Relaxed structures: HgZn3STe3

Biaxial strain was applied to HgZn3STe3 in the (0001) plane. Positive strain is tensile. Indices refer to the conventional cell of the ordered crystal (R3m). The atoms and the rest of the lattice relaxed, so that the only stress is the imposed one.

HgZn3STe3 (R3m), unstable to distortion according to a learned potential, relaxed in PBEsol (VASP):
{"group": "R3m", "cell": {"a": 4.245, "c": 41.891}, "sites": [["Hg", "3a", 0, 0, 0.6245], ["S", "3a", 0, 0, 0.064], ["Te", "3a", 0, 0, 0.3212], ["Te", "3a", 0, 0, 0.5587], ["Te", "3a", 0, 0, 0.8081], ["Zn", "3a", 0, 0, 0.1193], ["Zn", "3a", 0, 0, 0.3838], ["Zn", "3a", 0, 0, 0.8705]]}

HgZn3STe3 (R3m), -0.75% biaxial strain in the (0001) plane, relaxed in r2SCAN (VASP):
{"group": "R3m", "cell": {"a": 4.245, "c": 42.398}, "sites": [["Hg", "3a", 0, 0, 0.3758], ["S", "3a", 0, 0, 0.9356], ["Te", "3a", 0, 0, 0.1917], ["Te", "3a", 0, 0, 0.4412], ["Te", "3a", 0, 0, 0.6786], ["Zn", "3a", 0, 0, 0.1297], ["Zn", "3a", 0, 0, 0.6166], ["Zn", "3a", 0, 0, 0.8808]]}

HgZn3STe3 (R3m), -0.75% biaxial strain in the (0001) plane, relaxed in PBEsol (VASP):
{"group": "R3m", "cell": {"a": 4.213, "c": 42.106}, "sites": [["Hg", "3a", 0, 0, 0.3758], ["S", "3a", 0, 0, 0.9358], ["Te", "3a", 0, 0, 0.1918], ["Te", "3a", 0, 0, 0.4411], ["Te", "3a", 0, 0, 0.6786], ["Zn", "3a", 0, 0, 0.1298], ["Zn", "3a", 0, 0, 0.6163], ["Zn", "3a", 0, 0, 0.8809]]}

HgZn3STe3 (R3m), -0.75% biaxial strain in the (0001) plane, relaxed in MS-B86bl (VASP):
{"group": "R3m", "cell": {"a": 4.268, "c": 42.423}, "sites": [["Hg", "3a", 0, 0, 0.3753], ["S", "3a", 0, 0, 0.936], ["Te", "3a", 0, 0, 0.1917], ["Te", "3a", 0, 0, 0.4407], ["Te", "3a", 0, 0, 0.6792], ["Zn", "3a", 0, 0, 0.1295], ["Zn", "3a", 0, 0, 0.6166], ["Zn", "3a", 0, 0, 0.881]]}

HgZn3STe3 (R3m), +0.75% biaxial strain in the (0001) plane, relaxed in r2SCAN (VASP):
{"group": "R3m", "cell": {"a": 4.309, "c": 41.997}, "sites": [["Hg", "3a", 0, 0, 0.6248], ["S", "3a", 0, 0, 0.0641], ["Te", "3a", 0, 0, 0.321], ["Te", "3a", 0, 0, 0.5586], ["Te", "3a", 0, 0, 0.8079], ["Zn", "3a", 0, 0, 0.1195], ["Zn", "3a", 0, 0, 0.3835], ["Zn", "3a", 0, 0, 0.8707]]}

HgZn3STe3 (R3m), +0.75% biaxial strain in the (0001) plane, relaxed in PBEsol (VASP):
{"group": "R3m", "cell": {"a": 4.277, "c": 41.678}, "sites": [["Hg", "3a", 0, 0, 0.3752], ["S", "3a", 0, 0, 0.9362], ["Te", "3a", 0, 0, 0.1921], ["Te", "3a", 0, 0, 0.4414], ["Te", "3a", 0, 0, 0.6791], ["Zn", "3a", 0, 0, 0.1293], ["Zn", "3a", 0, 0, 0.6162], ["Zn", "3a", 0, 0, 0.8806]]}

HgZn3STe3 (R3m), +0.75% biaxial strain in the (0001) plane, relaxed in MS-B86bl (VASP):
{"group": "R3m", "cell": {"a": 4.332, "c": 41.955}, "sites": [["Hg", "3a", 0, 0, 0.6252], ["S", "3a", 0, 0, 0.0637], ["Te", "3a", 0, 0, 0.3201], ["Te", "3a", 0, 0, 0.559], ["Te", "3a", 0, 0, 0.8081], ["Zn", "3a", 0, 0, 0.1195], ["Zn", "3a", 0, 0, 0.3831], ["Zn", "3a", 0, 0, 0.8712]]}

HgZn3STe3 (R3m), +1.5% biaxial strain in the (0001) plane, relaxed in r2SCAN (VASP):
{"group": "R3m", "cell": {"a": 4.341, "c": 41.784}, "sites": [["Hg", "3a", 0, 0, 0.6251], ["S", "3a", 0, 0, 0.064], ["Te", "3a", 0, 0, 0.3207], ["Te", "3a", 0, 0, 0.5584], ["Te", "3a", 0, 0, 0.8078], ["Zn", "3a", 0, 0, 0.1196], ["Zn", "3a", 0, 0, 0.3835], ["Zn", "3a", 0, 0, 0.8709]]}

HgZn3STe3 (R3m), +1.5% biaxial strain in the (0001) plane, relaxed in PBEsol (VASP):
{"group": "R3m", "cell": {"a": 4.309, "c": 41.469}, "sites": [["Hg", "3a", 0, 0, 0.3748], ["S", "3a", 0, 0, 0.9363], ["Te", "3a", 0, 0, 0.1923], ["Te", "3a", 0, 0, 0.4415], ["Te", "3a", 0, 0, 0.6793], ["Zn", "3a", 0, 0, 0.1291], ["Zn", "3a", 0, 0, 0.6162], ["Zn", "3a", 0, 0, 0.8805]]}

HgZn3STe3 (R3m), +1.5% biaxial strain in the (0001) plane, relaxed in MS-B86bl (VASP):
{"group": "R3m", "cell": {"a": 4.364, "c": 41.803}, "sites": [["Hg", "3a", 0, 0, 0.6256], ["S", "3a", 0, 0, 0.0636], ["Te", "3a", 0, 0, 0.3199], ["Te", "3a", 0, 0, 0.559], ["Te", "3a", 0, 0, 0.808], ["Zn", "3a", 0, 0, 0.1196], ["Zn", "3a", 0, 0, 0.3831], ["Zn", "3a", 0, 0, 0.8713]]}

HgZn3STe3 (R3m), +1.5% biaxial strain in the (0001) plane, other dimensions held, relaxed in r2SCAN (VASP):
{"group": "R3m", "cell": {"a": 4.341, "c": 42.195}, "sites": [["Hg", "3a", 0, 0, 0.6249], ["S", "3a", 0, 0, 0.0642], ["Te", "3a", 0, 0, 0.3208], ["Te", "3a", 0, 0, 0.5585], ["Te", "3a", 0, 0, 0.8079], ["Zn", "3a", 0, 0, 0.1196], ["Zn", "3a", 0, 0, 0.3834], ["Zn", "3a", 0, 0, 0.8707]]}

HgZn3STe3 (R3m), +1.5% biaxial strain in the (0001) plane, other dimensions held, relaxed in PBEsol (VASP):
{"group": "R3m", "cell": {"a": 4.309, "c": 41.89}, "sites": [["Hg", "3a", 0, 0, 0.375], ["S", "3a", 0, 0, 0.9361], ["Te", "3a", 0, 0, 0.1921], ["Te", "3a", 0, 0, 0.4414], ["Te", "3a", 0, 0, 0.6793], ["Zn", "3a", 0, 0, 0.1293], ["Zn", "3a", 0, 0, 0.6164], ["Zn", "3a", 0, 0, 0.8805]]}
